Crystal record: Ba2Os3O8 (C2/m)

This crystal was built from Ba2Ir3O8 (C2/m) by replacing Ir by Os.

Method
Structure relaxed by r2SCAN in the program VASP. Relaxed separately: PBEsol (VASP) and the machine-learned potential PET-OMat-S.

Computing times, on virtual CPUs of a shared AMD EPYC server
Method | k-points | One run
r2SCAN (VASP) | 6×6×6 | not given
r2SCAN (GPAW) | 6×6×6 | 15 min on 8 CPUs
PBEsol (VASP) | 6×6×6 | not given
v2-sregTM (VASP) | 6×6×6 | not given
PET-OMat-S | n/a | under 1 s on 1 CPU
One run is the wall time to compute the 13-atom cell from scratch, at fixed geometry with those k-points, plus any analysis of its bands, orbitals and charges, which differs between methods.

The density of states is a broadened average over interpolated bands, and can be 20% or more from the value at the Fermi level itself.

Properties
Property | r2SCAN | PBEsol | PET-OMat-S
Formation energy (eV/atom) | −1.619 | −1.535 | n/a
Volume per atom (Å³) | 15.19 | 14.90 | 15.65
Bulk modulus (GPa) | n/a | n/a | 104
Density of states within 0.4 eV of E_F (states/eV per atom) | 0.55 | 0.60 | n/a

It has no band gap in r2SCAN, and the states at the Fermi level are mainly Os d. The hybrid HSE06 in the program VASP has no result, as it failed a test of convergence.

Stability
At 0 K, PET-OMat-S finds no imaginary vibration at the zone centre.

Structure
The crystal is monoclinic (C2/m). Its primitive cell in fractional coordinates:
a, b, c = 6.706, 6.706, 5.546 Å; α, β, γ = 108.26°, 108.26°, 57.99°
O 0.0875 0.0875 0.403
O 0.9125 0.9125 0.597
O 0.3999 0.3999 0.5003
O 0.6001 0.6001 0.4997
O 0.8771 0.2989 0.871
O 0.1229 0.7011 0.129
O 0.7011 0.1229 0.129
O 0.2989 0.8771 0.871
Ba 0.2866 0.2866 0.8222
Ba 0.7134 0.7134 0.1778
Os 0 0 0
Os 0.7447 0.2553 0.5
Os 0.2553 0.7447 0.5